Cubic Ti3Ni3B from first principles

The starting structure is that of Nb3Co3C (Fd-3m), with Co replaced by Ni, Nb replaced by Ti, and C replaced by B.

Method
VASP relaxed the atoms and the lattice in PBE, with PBE PAW potentials (B, Ti_pv, Ni_pv), a 520 eV cutoff, Gaussian smearing of 0.1 eV and 4×4×4 k-points along the computed cell's own vectors. The spins are collinear and spin–orbit coupling is left out, so no moment has an orbital part. An atom's moment is the part within a sphere round it, so the atoms' moments needn't add up to the cell's.

Computing times, on virtual CPUs of a shared Intel Xeon server
Method | k-points | Work | Runs | Total CPU time
PBE (VASP) | 4×4×4 | 1 cell of 28 atoms, relaxed | 4 | 3.9 h
A total includes any relaxation, mostly from another method's geometry, and further runs for band edges, spin states, other properties or references, whose cells and meshes can differ.

The PBE formation energy is against the pure elements, each relaxed by the same method, and has no fitted corrections. In a test on known compounds, such values lay typically 0.05 eV per atom from measured enthalpies, and over 0.18 in one case of ten. It doesn't show whether the crystal is stable against other compounds.

Structure
The crystal is cubic, Fd-3m (No. 227, origin choice 1), with a = 11.262 Å. These and the sites are of the conventional cell, and the computed one has 28 atoms.

Element | Site | Position | Spin moment in PBE (μB)
B | 16d | 0.1250, 0.1250, 0.6250 | 0.00
Ti | 48f | 0, 0, 0.2955 | 0.00
Ni | 16c | 0.1250, 0.1250, 0.1250 | 0.00
Ni | 32e | 0.1689, 0.1689, 0.3311 | 0.00

Results
Net spin moment of the 28-atom cell: PBE gives 0.00 μB
Formation energy: PBE gives −0.391 eV/atom
Volume: PBE gives 12.75 Å³ per atom

In PBE the state given has no atom with a moment of 0.1 μB or more, and no gap or one of under 0.1 eV. Its spins started with sizes of 1.5 μB on Ni. The crystal was first relaxed from a start with parallel spins, and two other patterns of signs were then tried at that geometry. Both ended with much the same moments as the first. An order that wasn't tried may lie lower. The relaxation kept the symmetry of the atoms and their starting spins. Any distortions of under 0.02 Å were then averaged out.